Relaxed structures: Sr2Rh3Sn

In Sr2Rh3Sn, one Sn atom in 4 was replaced by Pb or Bi. All runs used one cell of 24 atoms, in which the atoms and the lattice relaxed.

Sr2Rh3Sn (R-3m), relaxed in LDA (our DFT code):
{"group": "R-3m", "cell": {"a": 5.659, "c": 12.57}, "sites": [["Rh", "9d", 0, 0.5, 0.5], ["Sn", "3a", 0, 0, 0], ["Sr", "6c", 0, 0, 0.3744]]}

Sr2Rh3Sn (R-3m), relaxed in HSE12s (our DFT code):
{"group": "R-3m", "cell": {"a": 5.83, "c": 12.461}, "sites": [["Rh", "9d", 0, 0.5, 0.5], ["Sn", "3a", 0, 0, 0], ["Sr", "6c", 0, 0, 0.3705]]}

Pb substituting for Sn in Sr2Rh3Sn (R-3m), 1 in 4, relaxed in r2SCAN (our DFT code):
{"group": "R-3m", "cell": {"a": 11.594, "c": 12.817}, "sites": [["Pb", "3a", 0, 0, 0], ["Rh", "18g", 0, 0.2497, 0.5], ["Rh", "18h", 0.0839, 0.1677, 0.1698], ["Sn", "9e", 0, 0.5, 0], ["Sr", "6c", 0, 0, 0.3745], ["Sr", "18h", 0.0009, 0.5004, 0.3732]]}

Pb substituting for Sn in Sr2Rh3Sn (R-3m), 1 in 4, relaxed in PBEsol (VASP):
{"group": "R-3m", "cell": {"a": 11.448, "c": 12.804}, "sites": [["Pb", "3a", 0, 0, 0], ["Rh", "18g", 0, 0.2499, 0.5], ["Rh", "18h", 0.0838, 0.1675, 0.1697], ["Sn", "9e", 0, 0.5, 0], ["Sr", "6c", 0, 0, 0.3755], ["Sr", "18h", 0.0008, 0.5004, 0.3742]]}

Pb substituting for Sn in Sr2Rh3Sn (R-3m), 1 in 4, relaxed in LDA (our DFT code):
{"group": "R-3m", "cell": {"a": 11.318, "c": 12.655}, "sites": [["Pb", "3a", 0, 0, 0], ["Rh", "18g", 0, 0.2497, 0.5], ["Rh", "18h", 0.0836, 0.1672, 0.1698], ["Sn", "9e", 0, 0.5, 0], ["Sr", "6c", 0, 0, 0.3757], ["Sr", "18h", 0.0008, 0.5004, 0.3744]]}

Pb substituting for Sn in Sr2Rh3Sn (R-3m), 1 in 4, relaxed in HSE06 (our DFT code):
{"group": "R-3m", "cell": {"a": 11.656, "c": 12.62}, "sites": [["Pb", "3a", 0, 0, 0], ["Rh", "18g", 0, 0.2495, 0.5], ["Rh", "18h", 0.0839, 0.1679, 0.1697], ["Sn", "9e", 0, 0.5, 0], ["Sr", "6c", 0, 0, 0.3725], ["Sr", "18h", 0.001, 0.5005, 0.3713]]}

Pb substituting for Sn in Sr2Rh3Sn (R-3m), 1 in 4, relaxed in HSE12s (our DFT code):
{"group": "R-3m", "cell": {"a": 11.663, "c": 12.544}, "sites": [["Pb", "3a", 0, 0, 0], ["Rh", "18g", 0, 0.2493, 0.5], ["Rh", "18h", 0.084, 0.1679, 0.1697], ["Sn", "9e", 0, 0.5, 0], ["Sr", "6c", 0, 0, 0.3717], ["Sr", "18h", 0.0011, 0.5005, 0.3705]]}

Bi substituting for Sn in Sr2Rh3Sn (R-3m), 1 in 4, relaxed in r2SCAN (our DFT code):
{"group": "R-3m", "cell": {"a": 11.607, "c": 12.81}, "sites": [["Bi", "3a", 0, 0, 0], ["Rh", "18g", 0, 0.2493, 0.5], ["Rh", "18h", 0.085, 0.17, 0.1693], ["Sn", "9e", 0, 0.5, 0], ["Sr", "6c", 0, 0, 0.3738], ["Sr", "18h", 0.0018, 0.5009, 0.3734]]}

Bi substituting for Sn in Sr2Rh3Sn (R-3m), 1 in 4, relaxed in PBEsol (VASP):
{"group": "R-3m", "cell": {"a": 11.465, "c": 12.79}, "sites": [["Bi", "3a", 0, 0, 0], ["Rh", "18g", 0, 0.2496, 0.5], ["Rh", "18h", 0.0849, 0.1699, 0.1689], ["Sn", "9e", 0, 0.5, 0], ["Sr", "6c", 0, 0, 0.3746], ["Sr", "18h", 0.0018, 0.5009, 0.3744]]}

Bi substituting for Sn in Sr2Rh3Sn (R-3m), 1 in 4, relaxed in LDA (our DFT code):
{"group": "R-3m", "cell": {"a": 11.335, "c": 12.643}, "sites": [["Bi", "3a", 0, 0, 0], ["Rh", "18g", 0, 0.2494, 0.5], ["Rh", "18h", 0.0848, 0.1696, 0.1689], ["Sn", "9e", 0, 0.5, 0], ["Sr", "6c", 0, 0, 0.3749], ["Sr", "18h", 0.0019, 0.501, 0.3745]]}

Bi substituting for Sn in Sr2Rh3Sn (R-3m), 1 in 4, relaxed in HSE06 (our DFT code):
{"group": "R-3m", "cell": {"a": 11.669, "c": 12.61}, "sites": [["Bi", "3a", 0, 0, 0], ["Rh", "18g", 0, 0.2493, 0.5], ["Rh", "18h", 0.0851, 0.1703, 0.1686], ["Sn", "9e", 0, 0.5, 0], ["Sr", "6c", 0, 0, 0.3716], ["Sr", "18h", 0.0021, 0.501, 0.3714]]}

Bi substituting for Sn in Sr2Rh3Sn (R-3m), 1 in 4, relaxed in HSE12s (our DFT code):
{"group": "R-3m", "cell": {"a": 11.673, "c": 12.537}, "sites": [["Bi", "3a", 0, 0, 0], ["Rh", "18g", 0, 0.2491, 0.5], ["Rh", "18h", 0.085, 0.1699, 0.1687], ["Sn", "9e", 0, 0.5, 0], ["Sr", "6c", 0, 0, 0.371], ["Sr", "18h", 0.002, 0.501, 0.3706]]}
